Relaxed structures: CsBr

In CsBr, every Br atom was replaced by Cl or Au. Each began in the structure of CsBr, and the atoms and the lattice relaxed within its symmetry.

CsBr (Pm-3m), relaxed in PBE+D3(BJ) (ABINIT):
{"group": "Pm-3m", "cell": {"a": 4.301}, "sites": [["Br", "1b", 0.5, 0.5, 0.5], ["Cs", "1a", 0, 0, 0]]}

CsBr (Pm-3m), relaxed in r2SCAN+rVV10 (VASP):
{"group": "Pm-3m", "cell": {"a": 4.268}, "sites": [["Br", "1b", 0.5, 0.5, 0.5], ["Cs", "1a", 0, 0, 0]]}

CsCl (Pm-3m), relaxed in PBE+D3(BJ) (ABINIT):
{"group": "Pm-3m", "cell": {"a": 4.129}, "sites": [["Cl", "1b", 0.5, 0.5, 0.5], ["Cs", "1a", 0, 0, 0]]}

CsCl (Pm-3m), relaxed in LDA (SIESTA):
{"group": "Pm-3m", "cell": {"a": 3.959}, "sites": [["Cl", "1b", 0.5, 0.5, 0.5], ["Cs", "1a", 0, 0, 0]]}

CsAu (Pm-3m), relaxed in PBE+D3(BJ) (ABINIT):
{"group": "Pm-3m", "cell": {"a": 4.234}, "sites": [["Au", "1b", 0.5, 0.5, 0.5], ["Cs", "1a", 0, 0, 0]]}

CsAu (Pm-3m), relaxed in LDA (SIESTA):
{"group": "Pm-3m", "cell": {"a": 4.002}, "sites": [["Au", "1b", 0.5, 0.5, 0.5], ["Cs", "1a", 0, 0, 0]]}

CsCl (Pm-3m), held on the lattice of CsBr, relaxed in r2SCAN (VASP):
{"group": "Pm-3m", "cell": {"a": 4.325}, "sites": [["Cl", "1b", 0.5, 0.5, 0.5], ["Cs", "1a", 0, 0, 0]]}

CsCl (Pm-3m), held on the lattice of CsBr, relaxed in PBE+D3(BJ) (ABINIT):
{"group": "Pm-3m", "cell": {"a": 4.301}, "sites": [["Cl", "1b", 0.5, 0.5, 0.5], ["Cs", "1a", 0, 0, 0]]}

CsCl (Pm-3m), held on the lattice of CsBr, relaxed in r2SCAN+rVV10 (VASP):
{"group": "Pm-3m", "cell": {"a": 4.268}, "sites": [["Cl", "1b", 0.5, 0.5, 0.5], ["Cs", "1a", 0, 0, 0]]}

CsCl (Pm-3m), held on the lattice of CsBr, relaxed in LDA (SIESTA):
{"group": "Pm-3m", "cell": {"a": 4.13}, "sites": [["Cl", "1b", 0.5, 0.5, 0.5], ["Cs", "1a", 0, 0, 0]]}
